Trigonal GdNb6Sn5 from first principles

The starting structure is that of ErNb6Sn5 (R-3m), with Er replaced by Gd.

VASP relaxed the atoms and the lattice in PBE+U, with PBE PAW potentials (Nb_pv, Sn_d, Gd), a 520 eV cutoff, Gaussian smearing of 0.1 eV, U = 6 eV on Gd f and 5×5×5 k-points along the computed cell's own vectors. The spins are collinear and spin–orbit coupling is left out, so no moment has an orbital part. An atom's moment is the part within a sphere round it, so the atoms' moments needn't add up to the cell's. In a test, a search of spin orders like the one below ended with antiparallel spins for three in four known antiferromagnets, and with parallel ones for seven in eight ferromagnets.

Computing times, on virtual CPUs of a shared server
Method | k-points | Work | Runs | Total CPU time
PBE+U (VASP) | 5×5×5 | 1 cell of 24 atoms, relaxed | 3 | 12 h
A total includes any relaxation, mostly from another method's geometry, and further runs for band edges, spin states, other properties or references, whose cells and meshes can differ.

The PBE+U formation energy is against the pure elements, each relaxed by the same method, and has no fitted corrections. In a test on known compounds, such values lay typically 0.05 eV per atom from measured enthalpies, and over 0.18 in one case of ten. It doesn't show whether the crystal is stable against other compounds.

The crystal is trigonal, R-3m (No. 166, hexagonal axes), with a = 5.839 Å, c = 51.942 Å. These and the sites are of the conventional cell, and the computed one has 24 atoms.

Element | Site | Position | Spin moment in PBE+U (μB)
Nb | 18h | 0.0115, 0.5057, 0.1402 | −0.03
Nb | 18h | 0.5003, 0.0007, 0.0467 | −0.03
Sn | 6c | 0, 0, 0.1478 | 0.00
Sn | 6c | 0, 0, 0.0294 | −0.01
Sn | 6c | 0, 0, 1/3 | 0.00
Sn | 6c | 0, 0, 0.2400 | −0.01
Sn | 6c | 0, 0, 0.4260 | −0.01
Gd | 6c | 0, 0, 0.0896 | 6.92

Property | Method and value
Net spin moment of the 24-atom cell | PBE+U gives 13.98 μB
Formation energy | PBE+U gives −0.312 eV/atom
Volume | PBE+U gives 21.30 Å³ per atom

In PBE+U the state given has parallel spins, and no gap or one of under 0.1 eV. Its spins started with sizes of 7 μB on Gd. The crystal was first relaxed from a start with parallel spins, and one other pattern of signs was then tried at that geometry. The first state is the one given. The other had antiparallel spins that cancel, and lay within 1 meV per atom of Gd of it, above or below. So small a difference leaves the true order open. The relaxation kept the symmetry of the atoms and their starting spins. Any distortions of under 0.02 Å were then averaged out.